Relaxed structures: Ga5P2As2Sb

Films of Ga5P2As2Sb with (010) faces were cut to different thicknesses. Each has the bulk's composition, and bare surfaces. Indices refer to the conventional cell of the ordered crystal (Cm). The in-plane lattice was held at the bulk's, and all atoms relaxed.

The (010) surface of Ga5P2As2Sb (Cm), 4.0 Å film, relaxed in PBEsol (VASP):
20
Lattice="11.992 0 0 -2.6501 9.4245 0 0 0 15.0009" pbc="T T F"
Sb 4.216 7.002 5.931
As 9.546 5.11 6.266
As -1.126 8.873 6.285
P 8.241 1.38 6.402
P 2.845 3.191 6.404
Ga 4.457 4.686 7.157
Ga -0.834 6.652 7.237
Ga 5.878 8.625 7.169
Ga 3.092 1.039 7.272
Ga 9.731 2.921 7.32
Ga 7.763 5.751 7.729
Ga 2.41 7.633 7.681
Ga 6.487 1.94 7.764
Ga 1.207 3.913 7.832
Ga 9.128 9.398 7.844
P 0.92 6.092 8.599
P 7.516 7.903 8.597
As 4.875 0.397 8.735
As 6.195 4.161 8.716
Sb -0.455 2.29 9.07

The (010) surface of Ga5P2As2Sb (Cm), 6.0 Å film, relaxed in PBEsol (VASP):
30
Lattice="11.992 0 0 -2.6501 9.4245 0 0 0 17.0019" pbc="T T F"
Sb 3.967 7.101 6.081
As 9.253 5.29 6.268
As -1.288 8.888 6.255
P 7.967 1.411 6.359
P 2.671 3.278 6.358
Ga 9.631 2.959 6.833
Ga 4.474 4.648 6.849
Ga 3.102 1.05 6.898
Ga -0.785 6.602 6.912
Ga 5.923 8.654 6.904
As 4.845 0.43 8.501
Ga 6.953 1.763 8.501
Sb -0.456 2.282 8.501
Ga 1.716 3.775 8.501
As 6.206 4.132 8.501
Ga 8.177 5.66 8.501
P 0.883 6.035 8.501
Ga 2.811 7.453 8.501
P 7.546 7.978 8.501
Ga -2.361 9.164 8.501
Ga 3.102 1.05 10.104
Ga -0.785 6.602 10.09
Ga 5.923 8.654 10.098
Ga 9.631 2.959 10.169
Ga 4.474 4.648 10.152
P 7.967 1.411 10.643
P 2.671 3.278 10.644
As 9.253 5.29 10.734
As -1.288 8.888 10.747
Sb 3.967 7.101 10.921

The (010) surface of Ga5P2As2Sb (Cm), 8.0 Å film, relaxed in PBEsol (VASP):
40
Lattice="11.992 0 0 -2.6501 9.4245 0 0 0 19.0028" pbc="T T F"
Sb 3.991 7.085 6.01
As 9.227 5.292 6.237
As -1.261 8.891 6.22
P 7.967 1.404 6.378
P 2.657 3.296 6.386
Ga 9.589 2.987 6.909
Ga 3.046 1.083 7.009
Ga 4.427 4.675 6.966
Ga -0.866 6.62 7.004
Ga 5.858 8.652 7.007
Ga 2.669 7.505 8.292
Ga -2.484 9.216 8.335
Ga 6.878 1.788 8.436
Ga 1.616 3.824 8.442
Ga 8.084 5.675 8.399
P 0.806 6.064 8.545
P 7.493 7.985 8.545
As 4.781 0.468 8.569
Sb -0.528 2.311 8.551
As 6.152 4.138 8.582
As 9.452 5.18 10.434
As -1.169 8.85 10.42
P 8.127 1.352 10.458
P 2.822 3.272 10.457
Sb 4.143 7.023 10.452
Ga 3.413 0.963 10.604
Ga -0.444 6.5 10.567
Ga 6.287 8.536 10.56
Ga 9.99 2.793 10.711
Ga 4.837 4.503 10.667
Ga 6.455 1.907 11.999
Ga 1.187 3.94 11.996
Ga 7.717 5.795 11.993
Ga 9.098 9.387 12.037
Ga 2.267 7.699 12.094
P 0.646 6.117 12.625
P 7.328 8.008 12.617
As 4.556 0.58 12.766
As 6.06 4.178 12.783
Sb 11.312 2.373 12.993
